Crystal record: ReWCr10 (P-1)

This crystal was built from WCr5 (C2/m) by replacing 50% of the W by Re in an ordered pattern.

Structure relaxed by r2SCAN in our DFT code. Relaxed separately: the hybrid HSE06 (our DFT code), PBEsol (our DFT code) and the hybrid HISS+SOC (our DFT code).

Computing times, on virtual CPUs of a shared AMD EPYC server
Method | k-points | One run
r2SCAN (our DFT code) | 7×6×5 | 2.2 min on 1 CPU
PBEsol (our DFT code) | 7×6×5 | 1.7 min on 1 CPU
LAK (VASP) | 7×6×5 | not given
SCAN+rVV10 (VASP) | 7×6×5 | not given
HSE06 (our DFT code) | 7×6×5 | 63 s on 8 CPUs
HISS+SOC (our DFT code) | 7×6×5 | 7.9 min on 16 CPUs
One run is the wall time to compute the 12-atom cell from scratch, at fixed geometry with those k-points, plus any analysis of its bands, orbitals and charges, which differs between methods.

The properties listed below are for a state with no moment on Cr. HSE06 tends to make a metal's bands too wide and its moments too large, so a GGA is often nearer to measurement. HISS+SOC tends to make a metal's bands too wide and its moments too large, so a GGA is often nearer to measurement. HISS is a doubly range-separated hybrid on PBE, with exact exchange only at middle range. The density of states is a broadened average over interpolated bands, and can be 20% or more from the value at the Fermi level itself. A review of the runs doubts the formation energy from r2SCAN (our DFT code), LAK (VASP), SCAN+rVV10 (VASP) and HSE06 (our DFT code), as the reference from which the result counts may be unsound.

data_ReWCr10
_symmetry_space_group_name_H-M 'P-1'
_symmetry_Int_Tables_number 2
_cell_length_a 4.785
_cell_length_b 5.787
_cell_length_c 6.306
_cell_angle_alpha 103.32
_cell_angle_beta 110.2
_cell_angle_gamma 107.57
loop_
_atom_site_label
_atom_site_fract_x
_atom_site_fract_y
_atom_site_fract_z
Cr1 0.4986 0.2492 0.499
Cr2 0.0015 0.8364 0.3418
Cr3 0.0006 0.6656 0.6592
Cr4 0.4895 0.0783 0.8276
Cr5 0.5097 0.4201 0.1736
Re1 0 0 0
W1 0 0.5 0

Property | r2SCAN | HSE06 | PBEsol | HISS+SOC
Formation energy (eV/atom) | 0.241 | 0.874 | 0.036 | n/a
Volume per atom (Å³) | 12.07 | 11.90 | 11.89 | 11.89
Bulk modulus (GPa) | 289 | n/a | 293 | n/a
Density of states within 0.4 eV of E_F (states/eV per atom) | 0.76 | 0.49 | 0.87 | 0.40
Shear modulus (GPa) | 142 | n/a | 135 | n/a
Debye temperature from elasticity (K) | 540 | n/a | 525 | n/a

It has no band gap in r2SCAN, and the states at the Fermi level are mainly Cr d. It has none in HSE06 or HISS+SOC either.

At 0 K, PBEsol finds no imaginary vibration at the zone centre. In r2SCAN it is unstable against its elements.